Crystal record: ZrSn2PtSe8 (C2)

The starting structure is that of SnSe2 (P-3m1), with 1/4 of the Sn replaced by Pt and 1/4 of the Sn replaced by Zr in one ordered arrangement.

Method
We optimised the atoms and lattice with plane-wave r2SCAN+rVV10 in our DFT code, keeping the symmetry. We then ran the hybrid HSE06 (VASP) on the result. For comparison we relaxed it with rVV10 (our DFT code).

Computing times, on virtual CPUs of a shared AMD EPYC server
Method | k-points | One run
r2SCAN+rVV10 (our DFT code) | 4×4×4 | 91 s on 2 CPUs
r2SCAN+rVV10 (VASP) | 4×4×4 | not given
rVV10 (our DFT code) | 4×4×4 | 87 s on 1 CPU
r2SCAN (our DFT code) | 4×4×4 | 90 s on 1 CPU
HSE06 (VASP) | 3×3×3 | not given
One run is the wall time to compute the 12-atom cell from scratch, at fixed geometry with those k-points, plus any analysis of its bands, orbitals and charges, which differs between methods. Semilocal runs correct the energies, forces and stresses of HSE06 (VASP) for a coarse k-mesh, and a single run's time leaves them out.

Spin-orbit coupling is left out of the properties listed below, though the crystal holds Pt. The HSE06 k-mesh is coarse, which can put its gap about 0.05 eV off.

Structure
data_ZrSn2PtSe8
_symmetry_space_group_name_H-M 'C2'
_symmetry_Int_Tables_number 5
_cell_length_a 12.254
_cell_length_b 7.587
_cell_length_c 6.488
_cell_angle_alpha 90
_cell_angle_beta 90.02
_cell_angle_gamma 90
loop_
_atom_site_label
_atom_site_fract_x
_atom_site_fract_y
_atom_site_fract_z
Se1 0.1188 0.2718 0.6568
Se2 0.1308 0.9963 0.1546
Se3 0.3762 0.2407 0.3455
Se4 0.1275 0.4991 0.1899
Zr1 0 0.7338 0
Sn1 0 0.0005 0.5
Sn2 0 0.2454 0
Pt1 0 0.5047 0.5

Stability
At 0 K, rVV10 finds it unstable, with imaginary vibration at the zone centre (down to 64i cm⁻¹).

Properties
Property | r2SCAN+rVV10 | HSE06 | rVV10
Band gap (eV) | 0.74 | 1.15 | 0.10
Formation energy (eV/atom) | −0.682 | n/a | −0.529
Volume per atom (Å³) | 25.13 | n/a | 25.71
Harmonic-mean electron mass (m_e) | 0.697 | 0.649 | n/a
Harmonic-mean hole mass (m_e) | 0.44 | 0.43 | n/a
Highest TO phonon at Γ (cm⁻¹) | n/a | n/a | 220

In r2SCAN+rVV10 the gap is nearly direct; the valence edge is mainly Se p; the conduction edge is mainly Se p, Zr d and Sn s.